Relaxed structures: Hf3Zr2TiAg6

In Hf3Zr2TiAg6, every Ag atom was replaced by Cu, Pd or Au. Each began in the structure of Hf3Zr2TiAg6, and the atoms and the lattice relaxed within its symmetry.

Hf3Zr2TiCu6 (Cmm2), relaxed in PBEsol:
{"group": "Cmm2", "cell": {"a": 4.544, "b": 13.645, "c": 6.23}, "sites": [["Cu", "2a", 0, 0, 0.4559], ["Cu", "2b", 0, 0.5, 0.2685], ["Cu", "4e", 0, 0.1689, 0.2546], ["Cu", "4e", 0, 0.3368, 0.4549], ["Hf", "2a", 0, 0, 0.0124], ["Hf", "4e", 0, 0.3359, 0.0124], ["Ti", "2b", 0, 0.5, 0.7042], ["Zr", "4e", 0, 0.1645, 0.6958]]}

Hf3Zr2TiCu6 (Cmm2), relaxed in HSE06:
{"group": "Cmm2", "cell": {"a": 4.635, "b": 13.928, "c": 6.244}, "sites": [["Cu", "2a", 0, 0, 0.5422], ["Cu", "2b", 0, 0.5, 0.7315], ["Cu", "4e", 0, 0.1693, 0.7472], ["Cu", "4e", 0, 0.3371, 0.5436], ["Hf", "2a", 0, 0, 0.9891], ["Hf", "4e", 0, 0.3359, 0.9898], ["Ti", "2b", 0, 0.5, 0.2907], ["Zr", "4e", 0, 0.1642, 0.3043]]}

Hf3Zr2TiPd6 (Cmm2), relaxed in PBEsol:
{"group": "Cmm2", "cell": {"a": 4.765, "b": 14.314, "c": 6.146}, "sites": [["Hf", "2a", 0, 0, 0.9878], ["Hf", "4e", 0, 0.3359, 0.9882], ["Pd", "2a", 0, 0, 0.5104], ["Pd", "2b", 0, 0.5, 0.7704], ["Pd", "4e", 0, 0.1693, 0.7752], ["Pd", "4e", 0, 0.3391, 0.5114], ["Ti", "2b", 0, 0.5, 0.2992], ["Zr", "4e", 0, 0.1666, 0.303]]}

Hf3Zr2TiPd6 (Cmm2), relaxed in HSE06:
{"group": "Cmm2", "cell": {"a": 4.79, "b": 14.38, "c": 6.279}, "sites": [["Hf", "2a", 0, 0, 0.9868], ["Hf", "4e", 0, 0.3362, 0.9867], ["Pd", "2a", 0, 0, 0.5108], ["Pd", "2b", 0, 0.5, 0.7699], ["Pd", "4e", 0, 0.1696, 0.7752], ["Pd", "4e", 0, 0.3395, 0.5108], ["Ti", "2b", 0, 0.5, 0.2979], ["Zr", "4e", 0, 0.1661, 0.3064]]}

Hf3Zr2TiAu6 (Cmm2), relaxed in PBEsol:
{"group": "Cmm2", "cell": {"a": 4.886, "b": 14.673, "c": 6.236}, "sites": [["Au", "2a", 0, 0, 0.5116], ["Au", "2b", 0, 0.5, 0.7672], ["Au", "4e", 0, 0.1679, 0.7734], ["Au", "4e", 0, 0.3371, 0.5147], ["Hf", "2a", 0, 0, 0.9989], ["Hf", "4e", 0, 0.3357, 0.9972], ["Ti", "2b", 0, 0.5, 0.2876], ["Zr", "4e", 0, 0.1665, 0.2938]]}

Hf3Zr2TiAu6 (Cmm2), relaxed in HSE06:
{"group": "Cmm2", "cell": {"a": 4.91, "b": 14.737, "c": 6.339}, "sites": [["Au", "2a", 0, 0, 0.5128], ["Au", "2b", 0, 0.5, 0.7655], ["Au", "4e", 0, 0.168, 0.7719], ["Au", "4e", 0, 0.3371, 0.5158], ["Hf", "2a", 0, 0, 0.9995], ["Hf", "4e", 0, 0.3357, 0.9979], ["Ti", "2b", 0, 0.5, 0.2853], ["Zr", "4e", 0, 0.1663, 0.2946]]}

Hf3Zr2TiCu6 (Cmm2), held on the lattice of Hf3Zr2TiAg6, relaxed in r2SCAN:
{"group": "Cmm2", "cell": {"a": 4.836, "b": 14.505, "c": 6.554}, "sites": [["Cu", "2a", 0, 0, 0.5429], ["Cu", "2b", 0, 0.5, 0.7336], ["Cu", "4e", 0, 0.1687, 0.7501], ["Cu", "4e", 0, 0.3383, 0.5451], ["Hf", "2a", 0, 0, 0.9852], ["Hf", "4e", 0, 0.3356, 0.986], ["Ti", "2b", 0, 0.5, 0.2901], ["Zr", "4e", 0, 0.1642, 0.3046]]}

Hf3Zr2TiCu6 (Cmm2), held on the lattice of Hf3Zr2TiAg6, relaxed in PBEsol:
{"group": "Cmm2", "cell": {"a": 4.798, "b": 14.389, "c": 6.477}, "sites": [["Cu", "2a", 0, 0, 0.5421], ["Cu", "2b", 0, 0.5, 0.734], ["Cu", "4e", 0, 0.1684, 0.7495], ["Cu", "4e", 0, 0.3377, 0.5441], ["Hf", "2a", 0, 0, 0.9863], ["Hf", "4e", 0, 0.3357, 0.9863], ["Ti", "2b", 0, 0.5, 0.2922], ["Zr", "4e", 0, 0.1645, 0.3046]]}

Hf3Zr2TiCu6 (Cmm2), held on the lattice of Hf3Zr2TiAg6, relaxed in HSE06:
{"group": "Cmm2", "cell": {"a": 4.84, "b": 14.524, "c": 6.601}, "sites": [["Cu", "2a", 0, 0, 0.5418], ["Cu", "2b", 0, 0.5, 0.7345], ["Cu", "4e", 0, 0.1686, 0.7489], ["Cu", "4e", 0, 0.3376, 0.544], ["Hf", "2a", 0, 0, 0.9904], ["Hf", "4e", 0, 0.3354, 0.9912], ["Ti", "2b", 0, 0.5, 0.284], ["Zr", "4e", 0, 0.164, 0.3023]]}
